Orthorhombic Mg4S2SeTe from first principles

Mg4S2SeTe was built from Cd4S2SeTe (Amm2; itself made from CdTe by substitution) by replacing Cd by Mg.

r2SCAN: meta-GGA DFT (our DFT code), gave the structure
HSE06: hybrid DFT (our DFT code), relaxed for itself
PBEsol: plane-wave DFT (our DFT code), relaxed for itself

Computing times, on virtual CPUs of a shared AMD EPYC server
Method | k-points | One run
r2SCAN (our DFT code) | 6×4×4 | 56 s on 1 CPU
r2SCAN (VASP) | 6×4×4 | not given
PBEsol (our DFT code) | 6×4×4 | 33 s on 1 CPU
TASK (VASP) | 6×4×4 | not given
r2SCAN+SOC (our DFT code) | 6×4×4 | 94 s on 1 CPU
r2SCAN0 (VASP) | 3×2×2 | not given
HSE06 (our DFT code) | 4×2×2 | 49 s on 1 CPU
One run is the wall time to compute the 8-atom cell from scratch, at fixed geometry with those k-points, plus any analysis of its bands, orbitals and charges, which differs between methods. Semilocal runs correct the energies, forces and stresses of HSE06 (our DFT code) for a coarse k-mesh, and a single run's time leaves them out.

Spin-orbit coupling is left out of the properties listed below, though the crystal holds Te. The formation energy's elemental references include the S8 molecule. The HSE06 k-mesh is coarse, which can put its gap about 0.1 eV off.

data_Mg4S2SeTe
_symmetry_space_group_name_H-M 'Amm2'
_symmetry_Int_Tables_number 38
_cell_length_a 4.203
_cell_length_b 8.411
_cell_length_c 11.806
_cell_angle_alpha 90
_cell_angle_beta 90
_cell_angle_gamma 90
loop_
_atom_site_label
_atom_site_fract_x
_atom_site_fract_y
_atom_site_fract_z
S1 0 0.2481 0.1252
Se1 0.5 0 0.8749
Mg1 0 0 0.005
Mg2 0.5 0.261 0.238
Mg3 0 0 0.5191
Te1 0.5 0 0.3745

Property | r2SCAN | HSE06 | PBEsol
Band gap (eV) | 2.23 | 2.53 | 1.58
Formation energy (eV/atom) | −1.422 | −1.358 | −1.184
Volume per atom (Å³) | 26.09 | 26.10 | 25.88
Mean static permittivity | n/a | n/a | 7.4
Bulk modulus (GPa) | n/a | n/a | 48
Harmonic-mean electron mass (m_e) | 0.283 | 0.265 | 0.240

In r2SCAN the gap is direct; the valence edge is mainly Te p. TASK in the program VASP disagrees on the band gap, giving 3.55 eV. r2SCAN0 typically makes a semiconductor's gap 0.7 eV too wide. The hybrid r2SCAN0 in the program VASP disagrees on the band gap, giving 3.53 eV.

At 0 K, r2SCAN finds no imaginary vibration at the zone centre.